Relaxed structures: SrH2

Biaxial strain was applied to SrH2 in the (001) plane. Positive strain is tensile. The atoms and the rest of the lattice relaxed, so that the only stress is the imposed one.

SrH2 (Pnma), relaxed in PBE (VASP):
{"group": "Pnma", "cell": {"a": 6.365, "b": 3.859, "c": 7.304}, "sites": [["H", "4c", 0.0265, 0.25, 0.8219], ["H", "4c", 0.1448, 0.25, 0.4276], ["Sr", "4c", 0.2393, 0.75, 0.6109]]}

SrH2 (Pnma), relaxed in WC (SIESTA):
{"group": "Pnma", "cell": {"a": 6.252, "b": 3.81, "c": 7.188}, "sites": [["H", "4c", 0.0261, 0.25, 0.8182], ["H", "4c", 0.1459, 0.25, 0.4277], ["Sr", "4c", 0.2391, 0.75, 0.6107]]}

SrH2 (Pnma), -1.2% biaxial strain in the (001) plane, relaxed in PBE (VASP):
{"group": "Pnma", "cell": {"a": 6.288, "b": 3.813, "c": 7.357}, "sites": [["H", "4c", 0.0274, 0.25, 0.8219], ["H", "4c", 0.1459, 0.25, 0.4277], ["Sr", "4c", 0.2406, 0.75, 0.6124]]}

SrH2 (Pnma), -1.2% biaxial strain in the (001) plane, relaxed in WC (SIESTA):
{"group": "Pnma", "cell": {"a": 6.177, "b": 3.764, "c": 7.242}, "sites": [["H", "4c", 0.0273, 0.25, 0.8183], ["H", "4c", 0.1472, 0.25, 0.4277], ["Sr", "4c", 0.2405, 0.75, 0.6123]]}

SrH2 (Pnma), -2.4% biaxial strain in the (001) plane, relaxed in PBE (VASP):
{"group": "Pnma", "cell": {"a": 6.212, "b": 3.767, "c": 7.412}, "sites": [["H", "4c", 0.0285, 0.25, 0.8217], ["H", "4c", 0.1472, 0.25, 0.4276], ["Sr", "4c", 0.2417, 0.75, 0.6139]]}

SrH2 (Pnma), -2.4% biaxial strain in the (001) plane, relaxed in WC (SIESTA):
{"group": "Pnma", "cell": {"a": 6.102, "b": 3.718, "c": 7.298}, "sites": [["H", "4c", 0.0288, 0.25, 0.8183], ["H", "4c", 0.1486, 0.25, 0.4276], ["Sr", "4c", 0.2417, 0.75, 0.6139]]}

SrH2 (Pnma), -3.6% biaxial strain in the (001) plane, relaxed in PBE (VASP):
{"group": "Pnma", "cell": {"a": 6.135, "b": 3.72, "c": 7.468}, "sites": [["H", "4c", 0.0298, 0.25, 0.8214], ["H", "4c", 0.1487, 0.25, 0.4276], ["Sr", "4c", 0.2428, 0.75, 0.6154]]}

SrH2 (Pnma), -3.6% biaxial strain in the (001) plane, relaxed in WC (SIESTA):
{"group": "Pnma", "cell": {"a": 6.027, "b": 3.673, "c": 7.355}, "sites": [["H", "4c", 0.0305, 0.25, 0.8182], ["H", "4c", 0.1503, 0.25, 0.4274], ["Sr", "4c", 0.243, 0.75, 0.6153]]}

SrH2 (Pnma), -3.6% biaxial strain in the (001) plane, other dimensions held, relaxed in PBE (VASP):
{"group": "Pnma", "cell": {"a": 6.135, "b": 3.72, "c": 7.304}, "sites": [["H", "4c", 0.0293, 0.25, 0.8197], ["H", "4c", 0.1478, 0.25, 0.4278], ["Sr", "4c", 0.2421, 0.75, 0.6143]]}

SrH2 (Pnma), -3.6% biaxial strain in the (001) plane, other dimensions held, relaxed in WC (SIESTA):
{"group": "Pnma", "cell": {"a": 6.027, "b": 3.673, "c": 7.188}, "sites": [["H", "4c", 0.0294, 0.25, 0.8163], ["H", "4c", 0.149, 0.25, 0.4277], ["Sr", "4c", 0.2422, 0.75, 0.6141]]}
